Crystal record: Sr6SnSiO2 (Fm-3m)

Sr6SnSiO2 was modelled from Sr3SnO (Pm-3m) by replacing 50% of the Sn by Si in an ordered pattern.

Method
The geometry is from r2SCAN (VASP, 520 eV cutoff) under symmetry constraints. Single-point runs followed with the hybrid HSE06 (VASP). Values from PBEsol (Quantum ESPRESSO) and the machine-learned potential MACE-MPA-0 follow a separate relaxation.

Computing times, on virtual CPUs of a shared AMD EPYC server
Method | k-points | One run
r2SCAN (VASP) | 5×5×5 | not given
r2SCAN (GPAW) | 5×5×5 | 20 min on 8 CPUs
PBEsol (Quantum ESPRESSO) | 5×5×5 | not given
TPSS (VASP) | 5×5×5 | not given
HSE06 (VASP) | 3×3×3 | not given
r2SCAN0 (VASP) | 3×3×3 | not given
MACE-MPA-0 | n/a | under 1 s on 1 CPU
One run is the wall time to compute the 10-atom cell from scratch, at fixed geometry with those k-points, plus any analysis of its bands, orbitals and charges, which differs between methods.

Structure
The crystal is cubic (Fm-3m). Its primitive cell in fractional coordinates:
a, b, c = 7.211, 7.211, 7.211 Å; α, β, γ = 60°, 90°, 60°
O 0.25 0.5 0.75
O 0.75 0.5 0.25
Sr 0 0.5 0
Sr 0.5 0.5 0.5
Sr 0.5 0 0
Sr 0 0 0.5
Sr 0 0.5 0.5
Sr 0.5 0.5 0
Si 0 0 0
Sn 0.5 0 0.5

Stability
At 0 K, PBEsol finds it unstable, with imaginary vibration at the zone centre (down to 29i cm⁻¹).

Properties
Property | r2SCAN | HSE06 | PBEsol | MACE-MPA-0
Band gap (eV) | 0.06 | 0.22 | 0.00 | n/a
Formation energy (eV/atom) | −1.597 | n/a | −1.480 | −1.456
Volume per atom (Å³) | 26.52 | n/a | 25.60 | 26.62
Bulk modulus (GPa) | n/a | n/a | 51 | 46
Shear modulus (GPa) | n/a | n/a | 40 | 36
Debye temperature from elasticity (K) | n/a | n/a | 331 | 316

The r2SCAN gap is so narrow that the bands may be crossed or inverted. r2SCAN0 typically makes a semiconductor's gap 0.7 eV too wide. The hybrid r2SCAN0 in the program VASP disagrees on the band gap, giving 0.91 eV.